Relaxed structures from a DFT study of interstitial W in GeO2 (P42/mnm)

They can include metastable forms and reference structures, such as a clean host or a free molecule. Learned potentials proposed many of the starting structures, and made any amorphous part.

A periodic cell (Ge78O156W, charge +6), relaxed in r2SCAN:
235
Lattice="0 13.235 2.8701 -13.235 0 2.8701 8.8233 4.4117 11.4803" pbc="T T T"
O -0.782 0.897 1.418
O -5.109 0.951 1.445
Ge -2.117 2.28 1.429
O -0.859 5.308 1.449
O -7.406 1.242 2.709
O -11.691 1.242 2.878
O -2.958 1.382 2.855
O 1.366 1.363 2.862
O -10.154 3.042 2.87
O -5.75 3.1 2.9
O -1.316 3.106 2.878
Ge -8.864 4.487 2.895
Ge -4.339 4.468 2.88
Ge 0 4.456 2.89
O -7.47 5.761 2.877
O -3.036 5.781 2.868
O 1.352 5.754 2.875
O -5.748 7.486 2.873
O -1.346 7.482 2.881
Ge -4.334 8.767 2.855
Ge -0.002 8.776 2.881
O -3.032 10.153 2.882
O -1.348 11.89 2.874
Ge 0.001 13.201 2.87
Ge -6.557 2.224 4.343
Ge -2.149 2.241 4.323
Ge 2.212 2.217 4.321
Ge -11.137 2.358 4.341
O -7.979 3.494 4.266
O -12.433 3.601 4.276
O -3.54 3.551 4.299
O 0.866 3.558 4.3
O -9.692 5.272 4.326
O -5.246 5.275 4.306
O -0.843 5.283 4.323
Ge -11.063 6.614 4.306
Ge -6.593 6.614 4.308
Ge -2.176 6.606 4.325
Ge 2.218 6.595 4.32
O -3.518 7.933 4.31
O 0.875 7.947 4.317
O -7.953 8.001 4.299
O -5.153 9.625 4.31
O -9.686 9.706 4.312
O -0.81 9.669 4.32
Ge -6.594 10.606 4.298
Ge -2.143 10.975 4.313
O -3.518 12.363 4.304
O 0.88 12.352 4.309
O -9.677 0.966 4.47
O -5.889 11.989 5.577
O -10.185 3.102 5.743
O -5.745 3.062 5.747
O 3.076 3.071 5.746
Ge -8.801 4.411 5.746
Ge -4.385 4.423 5.747
Ge 0.029 4.412 5.74
O -7.464 5.756 5.724
O -10.193 7.461 5.735
O -5.756 7.494 5.74
O 3.07 7.48 5.74
Ge -8.879 8.759 5.748
O -3.032 10.153 5.74
O -10.258 11.915 5.73
O -1.343 11.9 5.737
Ge 0.021 13.239 5.748
O -1.327 3.08 5.752
O 1.372 5.745 5.752
O -3.045 5.757 5.751
O -1.342 7.472 5.759
Ge -4.332 8.759 5.767
Ge 0.011 8.773 5.763
O -11.887 10.141 5.757
O -7.499 10.14 5.769
O 1.348 10.137 5.8
Ge -4.161 13.275 5.784
W -9.196 13.378 5.817
O -5.245 9.731 7.122
O -8.042 12.422 7.07
O -5.239 14.084 7.106
Ge -6.608 2.208 7.193
Ge -2.2 2.206 7.163
O -7.96 3.534 7.162
O 0.875 3.549 7.177
O 5.276 3.548 7.18
O -3.545 3.55 7.174
O -9.658 5.273 7.175
O -5.262 5.273 7.169
O -0.83 5.276 7.173
O 3.574 5.274 7.183
Ge -6.609 6.613 7.173
Ge -2.184 6.598 7.191
Ge 2.231 6.61 7.177
O 0.875 7.928 7.2
O -7.978 7.962 7.171
O -3.538 7.953 7.203
O -9.683 9.705 7.161
O -0.826 9.659 7.186
O 3.566 9.692 7.175
Ge -11.1 10.934 7.248
Ge -6.619 11.008 7.179
Ge -2.15 10.988 7.18
Ge 2.219 11.03 7.213
O -3.553 12.328 7.187
O 0.878 12.377 7.174
O -0.832 14.107 7.172
O -5.756 3.069 8.614
O -1.341 3.063 8.614
O 3.056 3.086 8.639
Ge -8.807 4.41 8.609
Ge -4.412 4.413 8.606
Ge 0.009 4.409 8.574
Ge 4.43 4.414 8.598
O 1.392 5.725 8.64
O -7.462 5.755 8.606
O -3.054 5.753 8.617
O 5.788 5.756 8.626
O -5.764 7.501 8.593
O -1.337 7.475 8.621
O 3.092 7.473 8.613
Ge -8.825 8.812 8.616
Ge -4.412 8.836 8.6
Ge 0.03 8.799 8.623
Ge 4.431 8.84 8.609
O 1.37 10.15 8.636
O -7.503 10.207 8.587
O -3.058 10.167 8.599
O -10.158 11.891 8.595
O -5.814 11.94 8.559
O -1.341 11.892 8.6
O 3.07 11.904 8.627
Ge -4.405 13.249 8.61
Ge 0.014 13.236 8.612
O -7.446 14.536 8.578
O -3.055 14.585 8.583
O 1.362 14.582 8.611
Ge -8.781 13.192 8.725
Ge 4.408 13.255 8.653
O -3.552 3.55 10.044
O -5.256 5.283 10.045
O -0.844 5.306 10.012
Ge -6.611 6.621 10.032
Ge 2.26 6.617 10.016
Ge -2.238 6.655 10.033
Ge 6.664 6.664 10.016
O -7.952 7.974 10.043
O -3.571 7.982 10.045
O 5.288 7.972 10.047
O -5.275 9.713 10.008
O -0.856 9.69 10.018
O 3.58 9.704 10.05
Ge -6.61 11.027 10.039
Ge -2.216 11.047 10.027
O -3.578 12.369 10.025
O 0.862 12.374 10.05
O -5.276 14.099 10.026
O -0.855 14.097 10.039
Ge 2.211 15.446 10.042
O 0.853 3.549 10.061
O 3.603 5.252 10.102
O 0.854 7.906 10.102
Ge 2.215 11.039 10.06
O -7.951 12.358 10.093
O 5.261 12.389 10.062
O -9.664 14.102 10.066
O 3.554 14.117 10.073
Ge -0.19 4.315 11.354
Ge 4.663 4.447 11.43
O 3.098 7.524 11.433
O -3.075 14.569 11.446
Ge -4.417 4.41 11.471
O -3.041 5.758 11.488
O 5.865 5.793 11.483
O -5.745 7.501 11.456
O -1.367 7.506 11.483
O 7.494 7.533 11.462
Ge -4.435 8.871 11.453
Ge -0.05 8.896 11.455
Ge 4.482 8.889 11.469
O -7.467 10.178 11.473
O -3.065 10.168 11.46
O 1.357 10.162 11.491
O 5.788 10.195 11.484
O -5.767 11.903 11.46
O -1.36 11.889 11.468
O 3.066 11.907 11.502
Ge -4.428 13.235 11.466
Ge -0.011 13.227 11.469
Ge 4.408 13.26 11.492
O -7.475 14.583 11.483
O 1.345 14.58 11.479
O 5.772 14.577 11.487
O 1.48 5.652 11.646
O -0.859 5.304 12.799
O -5.201 5.306 12.93
Ge -2.309 6.748 12.889
Ge 2.213 7.039 12.893
O -3.607 8.006 12.927
O 0.758 8.013 12.918
O 5.276 7.961 12.914
O -5.283 9.727 12.886
O -0.889 9.706 12.92
O 3.545 9.654 12.921
Ge -2.237 11.048 12.895
Ge 2.207 11.046 12.919
Ge -6.632 11.065 12.896
Ge 6.639 11.052 12.915
O -3.571 12.369 12.897
O 0.839 12.366 12.915
O 5.282 12.375 12.896
O -5.278 14.091 12.905
O -0.87 14.093 12.912
O 7.995 14.085 12.924
Ge -6.609 15.443 12.918
Ge -2.25 15.408 12.865
Ge 2.191 15.421 12.882
Ge 6.658 15.396 12.911
O 5.285 16.738 12.901
O 3.579 14.143 12.972
Ge -4.461 8.919 14.336
O -3.071 10.176 14.342
O -5.763 11.893 14.342
Ge -4.442 13.206 14.332
Ge -0.062 13.183 14.333
O -3.097 14.531 14.301
O 1.328 14.545 14.312
O -1.43 16.251 14.35
O -1.374 11.875 14.357
O -5.749 16.301 14.361
O 2.948 16.392 14.518
Ge -2.323 15.319 15.737
O -3.556 12.373 15.78
O 0.672 16.714 15.777
O -3.543 16.76 15.787
Ge 2.211 17.632 15.768

A periodic cell (Ge32O64W, charge +5, atomic moments summing to 1 μB), relaxed in r2SCAN:
97
Lattice="0 8.8233 -5.7402 8.8233 0 -5.7402 -8.8233 0 -5.7402" pbc="T T T"
O 0.939 7.887 -15.571
O -1.352 7.447 -14.373
Ge -0.02 8.815 -14.267
O 0.913 3.548 -12.894
O -0.843 5.237 -12.932
Ge -2.181 6.606 -12.894
Ge 2.205 6.564 -12.928
O 0.889 7.941 -12.908
O -3.556 7.956 -12.897
O 5.44 8.059 -12.752
O -1.29 3.055 -11.48
Ge -4.391 4.392 -11.48
Ge 0.042 4.439 -11.48
O -3.046 5.747 -11.48
O 1.359 5.75 -11.48
O 3.057 7.379 -11.48
O -1.318 7.455 -11.48
O -6.017 7.667 -11.48
W -8.192 8.641 -11.48
Ge 0.03 8.781 -11.48
Ge 4.087 8.798 -11.48
Ge 6.706 8.794 -11.48
O -0.863 0.688 -10.21
O 5.44 8.059 -10.207
O 0.912 3.547 -10.066
O 3.581 5.25 -10.055
O -5.216 5.263 -10.068
Ge -2.181 6.606 -10.065
O 0.889 7.941 -10.052
O -3.556 7.956 -10.063
Ge 2.306 2.291 -10.003
Ge -2.186 2.394 -9.996
O -3.529 3.594 -10.034
O 5.331 3.559 -10.025
O -0.843 5.238 -10.028
Ge 6.675 6.389 -9.985
Ge -6.516 6.515 -10.005
Ge 2.205 6.564 -10.032
O -2.992 1.342 -8.654
O -5.711 3.065 -8.657
Ge -0.02 8.816 -8.692
Ge -4.363 0.015 -8.586
O 1.323 1.361 -8.646
O -1.242 3.014 -8.594
O 3.112 3.065 -8.562
Ge -8.749 4.377 -8.589
Ge -4.404 4.41 -8.59
Ge 0.074 4.377 -8.63
Ge 4.42 4.41 -8.629
O -7.419 5.706 -8.611
O 1.404 5.706 -8.609
O -3.089 5.764 -8.637
O 5.734 5.764 -8.583
O -5.657 7.431 -8.573
O -1.352 7.447 -8.586
O 3.166 7.431 -8.647
O 0.94 7.888 -7.389
O -0.863 0.834 -7.151
O 3.544 0.835 -7.218
O -5.24 0.883 -7.193
Ge -2.178 2.201 -7.163
Ge 2.189 2.199 -7.173
Ge -6.518 2.291 -7.216
Ge 6.638 2.394 -7.223
O 0.917 3.543 -7.174
O -3.493 3.559 -7.194
O 5.294 3.594 -7.185
O -5.243 5.25 -7.164
O -0.795 5.19 -7.19
O 3.607 5.263 -7.152
Ge -2.148 6.389 -7.235
Ge 2.308 6.515 -7.215
Ge -4.376 0.063 -5.74
O 1.389 1.299 -5.74
O -7.339 1.45 -5.74
O -3.048 1.364 -5.74
O 5.728 1.472 -5.739
O -1.299 3.041 -5.74
O 3.119 3.011 -5.74
O -5.676 3.072 -5.74
Ge 0.065 4.348 -5.74
Ge -4.373 4.386 -5.74
O -3.024 5.721 -5.74
O 1.362 5.776 -5.74
O -1.172 7.261 -5.74
O -0.863 0.834 -4.328
O 3.545 0.835 -4.262
O -5.24 0.883 -4.287
Ge -2.178 2.201 -4.316
Ge 2.189 2.199 -4.306
O 0.917 3.543 -4.305
O -0.795 5.19 -4.29
Ge -4.363 0.015 -2.893
O -1.242 3.013 -2.886
O -2.992 1.342 -2.825
O 1.323 1.361 -2.833
O -0.863 0.689 -1.27

A periodic cell (Ge32O64W, charge +6), relaxed in HSE06:
97
Lattice="0 8.8233 -5.7402 8.8233 0 -5.7402 -8.8233 0 -5.7402" pbc="T T T"
O 0.849 7.928 -15.795
O 3.04 7.503 -14.367
O 1.318 5.75 -14.307
O -1.502 7.572 -14.194
Ge 4.426 8.804 -14.232
Ge -2.214 8.812 -12.966
O 0.783 3.559 -12.898
O -0.831 5.225 -12.924
Ge -2.242 6.226 -12.914
Ge 2.213 6.623 -12.897
O -3.739 7.903 -12.941
O 0.867 7.987 -12.917
O 5.244 7.96 -12.866
O -1.529 7.581 -11.655
O -1.383 3.082 -11.473
O 3.027 3.064 -11.486
Ge -0.033 4.428 -11.464
Ge 4.343 4.474 -11.452
O 1.314 5.761 -11.493
O 5.726 5.761 -11.473
O -5.86 7.517 -11.483
O 3.022 7.501 -11.457
O 7.421 7.486 -11.453
Ge 8.769 8.801 -11.488
O -3.109 5.719 -11.443
Ge -2.195 2.216 -10.066
O 5.209 3.488 -10.076
O -5.301 5.303 -10.068
O -0.888 5.345 -10.077
Ge 2.153 6.584 -10.079
Ge 6.556 6.613 -10.068
O -3.643 8.005 -10.13
O -0.821 0.857 -10.003
Ge 2.081 2.381 -10.046
O -3.617 3.516 -9.998
O 0.758 3.594 -10.037
O 3.52 5.273 -10.026
Ge -6.697 6.53 -9.98
Ge -2.252 6.612 -10.029
O 0.805 7.938 -10.034
O 5.217 7.977 -10.015
Ge 0.218 0.052 -8.661
Ge 4.176 8.721 -8.717
O 1.391 1.409 -8.617
O -5.825 3.1 -8.588
O -1.388 3.142 -8.645
O 3 3.118 -8.611
O 7.444 3.066 -8.599
Ge 4.359 4.372 -8.614
Ge -4.494 4.474 -8.63
Ge -0.048 4.484 -8.599
O 1.293 5.741 -8.641
O 5.724 5.71 -8.646
O -3.122 5.797 -8.617
O 2.942 7.441 -8.609
O -1.433 7.514 -8.632
O -2.947 1.265 -8.436
O -5.296 0.871 -7.25
O -0.735 0.94 -7.167
O 3.554 0.891 -7.152
Ge 6.597 2.199 -7.159
Ge -6.754 2.304 -7.186
Ge 2.209 2.276 -7.162
Ge -2.267 2.622 -7.192
O -3.682 3.621 -7.174
O 0.794 3.578 -7.17
O 5.24 3.558 -7.176
O -5.306 5.303 -7.168
O -0.914 5.282 -7.164
O 3.536 5.296 -7.164
Ge 2.089 6.521 -7.212
Ge -2.244 6.628 -7.169
O 0.81 7.941 -7.17
O -3.016 1.234 -5.907
Ge 4.384 0.03 -5.728
Ge 0.192 0.058 -5.692
O -7.395 1.295 -5.718
O 5.765 1.339 -5.707
O 1.388 1.394 -5.731
O -1.404 3.109 -5.715
O 3.024 3.091 -5.724
Ge 4.359 4.36 -5.731
Ge -0.018 4.458 -5.731
O 1.323 5.765 -5.726
W -4.754 0.123 -5.644
O -0.864 0.855 -4.35
O 3.54 0.906 -4.304
Ge -2.183 2.222 -4.266
Ge 2.18 2.256 -4.278
O 0.808 3.565 -4.316
O -0.871 5.323 -4.272
O -5.289 0.971 -4.178
Ge -0.048 0.004 -2.858
O -3.062 1.311 -2.884
O 1.329 1.35 -2.867
Ge -0.012 4.383 -2.895
O -0.862 0.872 -1.421

A periodic cell (Ge32O64W, charge +5, net moment 1 μB), relaxed in HSE06:
97
Lattice="0 8.8233 -5.7402 8.8233 0 -5.7402 -8.8233 0 -5.7402" pbc="T T T"
O 0.819 7.936 -15.77
Ge -0.044 8.801 -14.375
O 1.304 5.759 -14.306
O -1.417 7.467 -14.305
Ge -2.213 6.415 -12.964
O 0.805 3.56 -12.896
O -0.875 5.224 -12.922
Ge 2.227 6.621 -12.913
O 0.863 7.999 -12.944
O 5.266 7.996 -12.901
O -3.545 8.15 -12.744
O -1.367 3.069 -11.481
O 3.042 3.056 -11.481
Ge -0.015 4.424 -11.481
Ge 4.348 4.48 -11.481
O -3.108 5.763 -11.481
O 1.304 5.806 -11.481
O 5.714 5.79 -11.481
O -5.914 7.377 -11.481
O -1.344 7.362 -11.481
O 3.024 7.514 -11.481
O 7.447 7.456 -11.481
O -3.545 8.15 -10.217
O -0.852 0.855 -10.058
Ge -2.231 2.217 -10.067
O 0.805 3.56 -10.066
O -5.324 5.272 -10.064
Ge 6.587 6.622 -10.054
O 5.266 7.996 -10.06
Ge 2.102 2.314 -10.005
O -3.58 3.587 -10.032
O 5.206 3.636 -10.03
O -0.875 5.224 -10.039
O 3.504 5.281 -10.045
Ge -2.214 6.415 -9.998
Ge -6.72 6.529 -10.001
Ge 2.227 6.621 -10.049
O 0.863 7.999 -10.017
O 1.305 5.759 -8.656
O -1.417 7.467 -8.657
O -3.059 1.39 -8.591
O 1.253 1.395 -8.575
O 5.764 1.391 -8.63
O -5.821 3.113 -8.611
O -1.335 3.064 -8.632
O 3.001 3.114 -8.611
O 7.488 3.064 -8.59
Ge -4.487 4.445 -8.634
Ge -0.01 4.414 -8.587
Ge 4.336 4.445 -8.588
O -3.156 5.803 -8.605
O 5.668 5.803 -8.616
O -5.743 7.461 -8.642
O 3.08 7.461 -8.579
Ge -0.044 8.801 -8.586
Ge 4.428 0.019 -8.524
O -5.344 0.932 -7.384
O 3.529 0.883 -7.164
Ge 6.592 2.217 -7.154
Ge -6.72 2.314 -7.216
Ge 2.204 2.261 -7.191
Ge -2.27 2.443 -7.237
O -3.617 3.636 -7.191
O 0.823 3.578 -7.166
O 5.243 3.587 -7.189
O -5.32 5.281 -7.177
O -0.914 5.265 -7.194
O 3.5 5.272 -7.158
Ge 2.103 6.529 -7.22
Ge -2.236 6.622 -7.167
O 0.819 7.936 -7.191
O -1.03 0.758 -7.008
Ge -2.289 0.031 -5.741
Ge 0.329 0.042 -5.741
Ge 4.383 0.043 -5.741
W -5.036 0.174 -5.741
O -7.216 1.168 -5.741
O 1.361 1.44 -5.741
O 5.737 1.369 -5.74
O -3.216 1.547 -5.74
O -1.4 3.108 -5.741
O 3.042 3.074 -5.741
Ge -0.038 4.44 -5.741
Ge 4.364 4.383 -5.74
O 1.269 5.747 -5.741
Ge -0.045 8.751 -5.741
O -1.03 0.757 -4.474
O 3.53 0.882 -4.318
Ge 2.204 2.261 -4.291
O 0.823 3.578 -4.315
O -0.914 5.265 -4.287
Ge -2.27 2.444 -4.245
O -5.345 0.932 -4.097
Ge 4.427 0.019 -2.956
O 1.252 1.395 -2.906
Ge -0.01 4.414 -2.894
O -0.852 0.855 -1.423

A periodic cell (Ge32O64W, charge +4), relaxed in HSE06:
97
Lattice="0 8.8233 -5.7402 8.8233 0 -5.7402 -8.8233 0 -5.7402" pbc="T T T"
O 1.069 7.943 -15.679
O -1.302 7.456 -14.355
O 1.338 5.737 -14.308
Ge 4.407 8.779 -14.32
O 0.863 3.636 -12.924
O -0.876 5.257 -12.91
Ge -2.165 6.615 -12.899
Ge 2.222 6.614 -12.892
O -3.542 8.003 -12.917
O 0.889 7.997 -12.907
O 5.3 7.969 -12.911
O 1.264 1.716 -11.477
O -1.318 3.008 -11.474
Ge -4.36 4.368 -11.475
Ge -0.028 4.447 -11.475
Ge 4.45 4.458 -11.474
O -3.07 5.79 -11.474
O 1.34 5.787 -11.474
O 5.751 5.767 -11.474
O -5.735 7.345 -11.475
O -1.34 7.485 -11.474
O 3.087 7.451 -11.474
W -7.108 8.767 -11.469
Ge 4.406 8.792 -11.474
Ge 2.223 6.614 -10.057
Ge -2.266 2.262 -10.002
Ge 2.249 2.461 -9.976
O -3.525 3.568 -10.043
O 0.862 3.635 -10.024
O 5.307 3.588 -10.047
O -5.213 5.186 -10.039
O 3.558 5.245 -10.03
O -0.876 5.256 -10.039
Ge -6.541 6.362 -9.954
Ge -2.164 6.614 -10.049
Ge 6.59 6.568 -10.009
O -3.543 8.003 -10.032
O 0.889 7.996 -10.04
O 5.3 7.969 -10.038
O -0.971 0.868 -9.89
O 5.669 1.393 -8.654
O -3.154 1.394 -8.554
O 1.348 1.406 -8.639
O -5.681 3.057 -8.646
O -1.353 3.066 -8.6
O 3.142 3.057 -8.563
O 7.47 3.066 -8.608
Ge -4.346 4.415 -8.577
Ge -0.034 4.416 -8.588
Ge 4.477 4.416 -8.631
Ge 8.789 4.416 -8.62
O 1.338 5.737 -8.64
O -3.06 5.78 -8.632
O 5.763 5.78 -8.576
O -5.697 7.383 -8.604
O 3.127 7.385 -8.605
O -1.303 7.456 -8.593
Ge 4.406 8.78 -8.628
Ge -0.003 0.029 -8.525
Ge 2.283 6.366 -7.254
O 1.069 7.944 -7.265
O 3.548 0.821 -7.177
Ge -2.191 2.237 -7.173
Ge 2.205 2.19 -7.154
Ge 6.557 2.262 -7.206
Ge -6.575 2.459 -7.233
O -3.516 3.588 -7.161
O 0.877 3.572 -7.177
O 5.299 3.568 -7.166
O -5.265 5.245 -7.179
O 3.609 5.187 -7.169
O -0.857 5.267 -7.159
Ge -2.234 6.567 -7.199
O -0.871 0.861 -7.146
O -5.486 0.744 -7.027
Ge -4.207 0.048 -5.735
Ge 0.015 0.008 -5.733
Ge 8.126 0.158 -5.734
O 5.85 1.284 -5.734
O -3.074 1.422 -5.734
O 1.345 1.358 -5.734
O 3.096 3.029 -5.735
O -5.69 3.113 -5.734
O -1.334 3.053 -5.734
Ge -0.003 4.379 -5.734
O 1.368 5.741 -5.734
O -1.403 7.393 -5.734
O -5.49 0.744 -4.442
O 3.548 0.822 -4.292
O -0.87 0.86 -4.321
Ge -2.191 2.236 -4.294
Ge 2.206 2.191 -4.315
O 0.877 3.572 -4.291
O -0.857 5.267 -4.309
Ge -0.001 0.029 -2.941
O 1.349 1.406 -2.829
O -0.971 0.867 -1.578

A periodic cell (Ge32O64W, charge +3, net moment 1 μB), relaxed in HSE06:
97
Lattice="0 8.8233 -5.7402 8.8233 0 -5.7402 -8.8233 0 -5.7402" pbc="T T T"
O 1.053 7.897 -15.653
O -1.311 7.452 -14.35
O 1.349 5.721 -14.298
Ge 4.393 8.786 -14.328
O 0.852 3.651 -12.926
O -0.886 5.262 -12.907
Ge -2.175 6.616 -12.9
Ge 2.228 6.613 -12.891
O -3.536 8.001 -12.917
O 0.89 7.989 -12.901
O 5.296 7.982 -12.912
O 1.33 1.768 -11.475
O -1.324 3.009 -11.474
Ge -4.378 4.373 -11.474
Ge -0.033 4.448 -11.474
Ge 4.464 4.46 -11.474
O -3.079 5.79 -11.474
O 1.345 5.784 -11.474
O 5.756 5.774 -11.474
O -5.718 7.295 -11.474
O 7.41 7.415 -11.474
O -1.346 7.484 -11.474
O 3.091 7.455 -11.474
W -7.072 8.755 -11.474
Ge 4.406 8.804 -11.474
Ge 2.228 6.613 -10.057
Ge -2.271 2.252 -10.007
Ge 2.235 2.464 -9.998
O -3.529 3.571 -10.042
O 5.321 3.592 -10.042
O 0.851 3.65 -10.022
O -5.23 5.182 -10.032
O -0.886 5.262 -10.042
O 3.571 5.254 -10.031
Ge -6.558 6.384 -9.956
Ge -2.175 6.616 -10.048
Ge 6.59 6.585 -10.011
O -3.536 8 -10.031
O 0.89 7.989 -10.047
O 5.296 7.982 -10.035
O -0.991 0.857 -9.898
O 5.665 1.396 -8.655
O 1.35 5.72 -8.65
Ge 0.019 0.006 -8.55
O -3.158 1.397 -8.553
O 1.348 1.402 -8.65
O -5.691 3.057 -8.632
O -1.354 3.065 -8.606
O 3.132 3.058 -8.576
O 7.469 3.065 -8.602
Ge -4.352 4.415 -8.578
Ge -0.037 4.423 -8.591
Ge 4.472 4.415 -8.63
Ge 8.787 4.423 -8.617
O -3.064 5.782 -8.627
O 5.759 5.782 -8.58
O -5.687 7.384 -8.594
O 3.136 7.384 -8.614
O -1.311 7.452 -8.598
Ge 4.393 8.787 -8.62
Ge 2.265 6.384 -7.252
O 1.052 7.896 -7.295
O 3.537 0.826 -7.179
O -0.862 0.853 -7.16
Ge -2.181 2.231 -7.178
Ge 2.197 2.19 -7.162
Ge 6.553 2.252 -7.201
Ge -6.588 2.464 -7.211
O -3.502 3.592 -7.165
O 0.867 3.564 -7.182
O 5.294 3.571 -7.166
O 3.594 5.182 -7.177
O -5.252 5.254 -7.177
O -0.86 5.269 -7.161
Ge -2.233 6.585 -7.197
O -5.457 0.746 -7.035
Ge -4.201 0.043 -5.734
Ge 0.012 0.006 -5.734
Ge 8.207 0.156 -5.734
O 5.801 1.317 -5.734
O -3.059 1.415 -5.734
O 1.341 1.359 -5.734
O -1.327 3.05 -5.734
O 3.086 3.029 -5.734
O -5.66 3.142 -5.734
Ge 0 4.384 -5.734
O 1.36 5.715 -5.734
O -5.458 0.745 -4.434
O 3.537 0.826 -4.289
O -0.862 0.853 -4.309
Ge -2.181 2.231 -4.29
Ge 2.197 2.191 -4.306
O 0.866 3.564 -4.286
O -0.86 5.269 -4.307
Ge 0.019 0.006 -2.917
O 1.348 1.402 -2.818
O -0.991 0.857 -1.57

A periodic cell (Ge32O64W, charge +2, net moment 2 μB), relaxed in HSE06:
97
Lattice="0 8.8233 -5.7402 8.8233 0 -5.7402 -8.8233 0 -5.7402" pbc="T T T"
O 0.995 7.853 -15.624
O 1.35 5.705 -14.289
O -1.331 7.453 -14.344
Ge 0.037 8.807 -14.316
Ge 4.371 8.798 -14.336
O 0.836 3.668 -12.932
O -0.903 5.268 -12.906
Ge -2.191 6.619 -12.902
Ge 2.22 6.615 -12.891
O -3.538 8 -12.918
O 0.88 7.984 -12.89
O 5.278 7.991 -12.916
O 1.289 1.835 -11.474
O -1.345 3.021 -11.474
Ge -0.049 4.448 -11.474
Ge 4.464 4.458 -11.474
O -3.095 5.791 -11.474
O 1.337 5.782 -11.474
O 5.749 5.781 -11.474
O -5.703 7.268 -11.474
O 7.388 7.425 -11.474
O -1.36 7.487 -11.474
O 3.086 7.457 -11.474
W -7 8.789 -11.474
Ge 4.395 8.814 -11.474
Ge 2.22 6.615 -10.057
O 0.881 7.984 -10.058
Ge -2.278 2.242 -10.014
Ge 2.211 2.466 -10.009
O -3.545 3.575 -10.04
O 5.322 3.592 -10.04
O 0.834 3.668 -10.016
O -5.257 5.189 -10.025
O -0.903 5.268 -10.043
O 3.567 5.26 -10.037
Ge -6.601 6.415 -9.963
Ge -2.191 6.62 -10.046
Ge 6.579 6.599 -10.008
O -3.538 7.999 -10.031
O 5.278 7.991 -10.032
O -1.006 0.846 -9.913
O 1.339 1.409 -8.652
O 5.661 1.397 -8.651
O 1.352 5.704 -8.66
O -3.163 1.397 -8.557
O -5.709 3.063 -8.626
O -1.362 3.066 -8.612
O 3.114 3.063 -8.582
O 7.462 3.066 -8.596
Ge -4.37 4.418 -8.577
Ge -0.049 4.432 -8.59
Ge 4.454 4.418 -8.631
Ge 8.775 4.432 -8.618
O -3.08 5.783 -8.627
O 5.743 5.783 -8.581
O -5.697 7.387 -8.591
O 3.126 7.387 -8.617
O -1.331 7.453 -8.604
Ge 0.038 8.807 -8.633
Ge 4.371 8.799 -8.612
O 0.995 7.853 -7.325
O -0.86 0.848 -7.173
O 3.522 0.833 -7.178
Ge -2.181 2.225 -7.183
Ge 2.181 2.193 -7.168
Ge 6.545 2.242 -7.194
Ge -6.612 2.466 -7.2
O -3.501 3.592 -7.168
O 0.85 3.562 -7.183
O 5.278 3.575 -7.167
O 3.566 5.189 -7.183
O -5.257 5.26 -7.172
O -0.877 5.27 -7.16
Ge 2.222 6.415 -7.245
Ge -2.244 6.599 -7.2
O -5.427 0.757 -7.055
Ge -4.204 0.041 -5.734
Ge 0.001 0.008 -5.734
Ge 8.291 0.125 -5.734
O 5.761 1.338 -5.734
O -3.049 1.408 -5.734
O 1.329 1.364 -5.734
O -1.332 3.049 -5.734
O 3.066 3.034 -5.734
O -5.653 3.148 -5.734
Ge -0.009 4.388 -5.734
Ge 4.42 4.385 -5.734
O 1.343 5.702 -5.734
O -5.427 0.756 -4.413
O -0.86 0.848 -4.295
O 3.522 0.833 -4.29
Ge -2.181 2.225 -4.285
Ge 2.181 2.193 -4.3
O 0.85 3.562 -4.285
O -0.877 5.27 -4.308
O 1.339 1.409 -2.816
O -1.006 0.846 -1.555

A periodic cell (Ge32O64W, charge +6), relaxed in DD-RSH-CAM:
97
Lattice="0 8.8233 -5.7402 8.8233 0 -5.7402 -8.8233 0 -5.7402" pbc="T T T"
O 0.856 7.941 -15.792
O 3.043 7.498 -14.364
O 1.316 5.758 -14.308
O -1.517 7.563 -14.187
Ge 4.428 8.807 -14.23
O -3.734 7.921 -12.96
Ge -2.206 8.808 -12.972
O 0.787 3.571 -12.903
O -0.836 5.212 -12.923
Ge -2.231 6.226 -12.916
Ge 2.214 6.622 -12.896
O 0.878 7.995 -12.918
O 5.245 7.969 -12.867
O -1.547 7.571 -11.668
O -1.379 3.074 -11.474
O 3.018 3.07 -11.485
Ge -0.03 4.426 -11.466
Ge 4.34 4.474 -11.452
O -3.109 5.72 -11.451
O 1.312 5.766 -11.493
O 5.722 5.768 -11.474
O -5.852 7.513 -11.482
O 3.023 7.493 -11.457
Ge 8.763 8.801 -11.486
O 7.418 7.479 -11.448
Ge -2.187 2.221 -10.064
Ge 2.076 2.388 -10.052
O 5.211 3.495 -10.078
O -5.305 5.296 -10.065
O -0.89 5.335 -10.08
Ge 2.15 6.582 -10.081
Ge 6.547 6.608 -10.067
O -3.637 8.002 -10.121
O -0.819 0.85 -9.999
O -3.615 3.526 -9.998
O 0.761 3.606 -10.034
O 3.519 5.268 -10.027
Ge -6.697 6.532 -9.976
Ge -2.252 6.599 -10.029
O 0.808 7.951 -10.039
O 5.208 7.978 -10.011
Ge 0.234 0.065 -8.659
Ge 4.162 8.708 -8.713
O 1.397 1.421 -8.617
O -5.826 3.094 -8.586
O -1.389 3.142 -8.638
O 3.004 3.11 -8.616
O 7.446 3.059 -8.598
Ge 4.359 4.371 -8.615
Ge -4.496 4.473 -8.629
Ge -0.049 4.485 -8.597
O 1.285 5.749 -8.641
O 5.725 5.708 -8.64
O -3.121 5.799 -8.615
O 2.935 7.431 -8.61
O -1.43 7.501 -8.636
O -2.925 1.272 -8.423
O -5.3 0.857 -7.233
O -0.726 0.909 -7.168
O 3.558 0.885 -7.151
Ge 6.596 2.198 -7.158
Ge -6.762 2.308 -7.182
Ge 2.216 2.284 -7.162
Ge -2.282 2.62 -7.196
O -3.681 3.631 -7.173
O 0.799 3.589 -7.169
O 5.236 3.561 -7.175
O -5.308 5.3 -7.169
O -0.913 5.281 -7.162
O 3.527 5.287 -7.165
Ge 2.083 6.519 -7.213
Ge -2.245 6.63 -7.17
O 0.809 7.949 -7.168
O -3.004 1.22 -5.918
Ge 4.387 0.029 -5.724
Ge 0.205 0.072 -5.695
O -7.427 1.329 -5.719
O 5.767 1.347 -5.7
O 1.395 1.405 -5.732
O -1.408 3.099 -5.724
O 3.029 3.087 -5.722
Ge 4.357 4.363 -5.731
Ge -0.018 4.46 -5.731
O 1.323 5.775 -5.724
W -4.736 0.103 -5.643
O -0.859 0.854 -4.35
O 3.537 0.895 -4.298
Ge -2.176 2.226 -4.264
Ge 2.181 2.26 -4.275
O 0.807 3.573 -4.316
O -0.876 5.313 -4.274
O -5.293 0.956 -4.203
Ge -0.049 0.003 -2.859
O -3.064 1.32 -2.886
O 1.327 1.36 -2.865
Ge -0.013 4.386 -2.896
O -0.871 0.859 -1.423
